V3Mn6ZnCd2 (Cmmm)

V3Mn6ZnCd2 was modelled from VMn2Zn (P4/mmm) by replacing 66.7% of the Zn by Cd in an ordered pattern.

Method
The geometry is from r2SCAN (500 eV cutoff) under symmetry constraints. Values from the machine-learned potential SevenNet-0 follow a separate relaxation.

Computing times, on virtual CPUs of a shared AMD EPYC server
Method | k-points | One run
r2SCAN | 8×6×8 | 3.5 min on 2 CPUs
SevenNet-0 | n/a | under 1 s on 1 CPU
PBEsol+DMFT (w2dynamics) | 8×6×8 | not given
One run is the wall time to compute the 12-atom cell from scratch, at fixed geometry with those k-points, plus any analysis of its bands, orbitals and charges, which differs between methods. DMFT's k-points and times are for primitive cells, which can have fewer atoms, and one run covers its bands and all the iterations of its loop.

r2SCAN tends to overstate a metal's moments. The formation energy's elemental references include antiferromagnetic fcc Mn. Bulk V3Mn6ZnCd2 was computed with parallel spins. At its relaxed geometry under PBEsol, the lower of two antiparallel starts ends within 15 meV per magnetic atom, so the true order is left open. That test may not hold for r2SCAN, which finds much larger moments.

Properties
Property | Method and value
Formation energy (eV/atom) | SevenNet-0 gives 0.075
Volume per atom (Å³) | SevenNet-0 gives 13.95

The hybrid HSE03 in a DFT program has no result, as its electronic state failed the program's own checks. Dynamical mean-field theory (PBEsol+DMFT in w2dynamics; U = 6 eV and J = 0.76 eV on Mn d; U = 4.9 eV and J = 0.64 eV on V d) describes the paramagnet at 600 K. Such results depend on U and J. The paramagnet is a bad metal, in which d electrons of Mn scatter too strongly to form quasiparticles, so it has no mass enhancement. It has unscreened d moments of up to 2.8 μB.

Stability
At 0 K, r2SCAN finds no imaginary vibration at the zone centre, though SevenNet-0 finds it unstable against strain. Its r2SCAN energy of mixing from VMn2Zn and VMn2Cd in the P4/mmm structure is +17 meV/atom.

Structure
{"space_group": "Cmmm (No. 65)", "abc_angstrom": [4.448, 13.341, 6.233], "angles": [90, 90, 90], "sites": [["V", "4i", 0, 0.333, 0], ["V", "2a", 0, 0, 0], ["Mn", "8n", 0, 0.1624, 0.2251], ["Mn", "4l", 0, 0.5, 0.2299], ["Cd", "4j", 0, 0.333, 0.5], ["Zn", "2d", 0, 0, 0.5]]}